Relaxed structures: Mo2S3Se

Sheets with different numbers of (001) layers were taken from layered Mo2S3Se, stacked as in the bulk. Indices refer to the conventional cell of the ordered crystal (P2/m). On the hexagonal axes of the simpler crystal in which S and Se aren't told apart, (001) is of the type {0001}. Each sheet stands free in vacuum, and its atoms and in-plane lattice relaxed.

Mo2S3Se (P2/m), relaxed in PBE+D3(BJ) (VASP):
{"group": "P2/m", "cell": {"a": 5.502, "b": 3.18, "c": 12.267, "beta": 90.49}, "sites": [["Mo", "2m", 0.3406, 0, 0.2443], ["Mo", "2n", 0.1643, 0.5, 0.7553], ["S", "2m", 0.3266, 0, 0.6289], ["S", "2m", 0.3302, 0, 0.8829], ["S", "2n", 0.1685, 0.5, 0.1193], ["Se", "2n", 0.175, 0.5, 0.3851]]}

A sheet of Mo2S3Se (P2/m), 1 layer, relaxed in PBE+D3(BJ) (VASP):
6
Lattice="3.1843 0 0 0 5.5097 0 0 0 16.2848" pbc="T T F"
S 0 1.835 6.497
S 1.592 4.592 6.527
Mo 1.592 0.932 8.063
Mo 0 3.659 8.063
S 0 1.836 9.616
Se 1.592 4.593 9.79

A sheet of Mo2S3Se (P2/m), 2 layers, relaxed in PBE+D3(BJ) (VASP):
12
Lattice="3.1822 0 0 0 5.5054 0 0 0 22.3873" pbc="T T F"
S 0 1.83 6.482
S 1.591 4.589 6.509
Mo 1.591 0.929 8.049
Mo 0 3.655 8.045
S 0 1.836 9.6
Se 1.591 4.582 9.772
Se 1.591 1.029 12.615
S 0 3.776 12.787
Mo 0 1.956 14.343
Mo 1.591 4.683 14.339
S 1.591 1.023 15.878
S 0 3.782 15.906
